Relaxed structures: UMnO4

One point defect at a time was put into UMnO4: U vacancy; Mn-on-U antisite. The perfect cell has 24 atoms. In each cell the atoms and the lattice relaxed.

A neutral U vacancy in UMnO4 (Imma), 24-atom cell, spin-polarized, relaxed in PBEsol (VASP) (doubtful: the result may have an error that comes from the set-up or the analysis):
23
Lattice="0 0 6.3332 -6.6679 0 0 0 -6.3386 0" pbc="T T T"
U -3.334 -1.585 0.156
O -5.54 -1.585 0.344
O -1.128 -1.585 0.344
O -3.334 -6.318 1.385
O -3.334 -3.19 1.385
O 0 -5.994 1.858
O 0 -3.514 1.858
U 0 -1.585 2.595
O -4.636 -1.585 3.025
O -2.032 -1.585 3.025
Mn -3.334 -6.322 3.203
Mn -3.334 -3.186 3.203
O -4.601 -4.754 3.328
O -2.067 -4.754 3.328
U 0 -4.754 3.72
O 0 -2.842 4.46
O 0 -0.328 4.46
O -3.334 -2.93 5.01
O -3.334 -0.239 5.01
O -5.556 -4.754 5.969
O -1.112 -4.754 5.969
Mn 0 -6.249 6.315
Mn 0 -3.259 6.315

A neutral U vacancy in UMnO4 (Imma), 24-atom cell, spin-polarized, relaxed in r2SCAN (VASP) (doubtful: the result may have an error that comes from the set-up or the analysis):
23
Lattice="0 0 6.3663 -6.6991 0 0 0 -6.5237 0" pbc="T T T"
U -3.35 -1.631 0.136
O -5.561 -1.631 0.325
O -1.138 -1.631 0.325
O -3.35 -3.222 1.394
O -3.35 -0.04 1.394
O 0 -6.218 1.848
O 0 -3.567 1.848
U 0 -1.631 2.712
O -4.748 -1.631 3.04
O -1.951 -1.631 3.04
Mn -3.35 -3.261 3.224
Mn -3.35 -0.001 3.224
O -4.729 -4.893 3.359
O -1.97 -4.893 3.359
U 0 -4.893 3.638
O 0 -2.961 4.493
O 0 -0.3 4.493
O -3.35 -3.003 5.043
O -3.35 -0.259 5.043
O -5.604 -4.893 6.015
O -1.095 -4.893 6.015
Mn 0 -6.444 6.347
Mn 0 -3.342 6.347

A neutral Mn-on-U antisite in UMnO4 (Imma), 24-atom cell, spin-polarized, relaxed in PBEsol (VASP) (doubtful: the result may have an error that comes from the set-up or the analysis):
24
Lattice="0 0 6.3551 -6.5286 0 0 0 -6.575 0" pbc="T T T"
U -3.264 -1.644 0.194
O -5.322 -1.644 0.266
O -1.207 -1.644 0.266
O -3.264 -6.362 1.281
O -3.264 -3.501 1.281
O 0 -6.312 1.888
O 0 -3.551 1.888
U 0 -1.644 2.784
O -4.505 -1.644 2.956
O -2.023 -1.644 2.956
Mn -3.264 -6.538 3.19
Mn -3.264 -3.324 3.19
O -4.555 -4.931 3.319
O -1.974 -4.931 3.319
U 0 -4.931 3.597
O 0 -2.994 4.465
O 0 -0.293 4.465
O -3.264 -3.23 5.119
O -3.264 -0.058 5.119
O -5.301 -4.931 6.062
O -1.227 -4.931 6.062
Mn -3.264 -4.931 6.246
Mn 0 -6.483 6.351
Mn 0 -3.38 6.351

A neutral Mn-on-U antisite in UMnO4 (Imma), 24-atom cell, spin-polarized, relaxed in r2SCAN (VASP) (doubtful: the result may have an error that comes from the set-up or the analysis):
24
Lattice="0 0 6.4183 -6.5296 0 0 0 -6.6673 0" pbc="T T T"
O -5.297 -1.667 0.248
U -3.265 -1.667 0.168
O -1.232 -1.667 0.248
O -3.265 -6.484 1.296
O -3.265 -3.517 1.296
O 0 -6.436 1.93
O 0 -3.565 1.93
U 0 -1.667 2.869
O -4.526 -1.667 3.009
O -2.004 -1.667 3.009
Mn -3.265 -6.638 3.214
Mn -3.265 -3.363 3.214
O -4.57 -5 3.346
O -1.959 -5 3.346
U 0 -5 3.575
O 0 -3.073 4.495
O 0 -0.261 4.495
O -3.265 -3.264 5.158
O -3.265 -0.07 5.158
O -5.273 -5 6.151
O -1.257 -5 6.151
Mn -3.265 -5 6.296
Mn 0 -6.565 6.417
Mn 0 -3.436 6.417
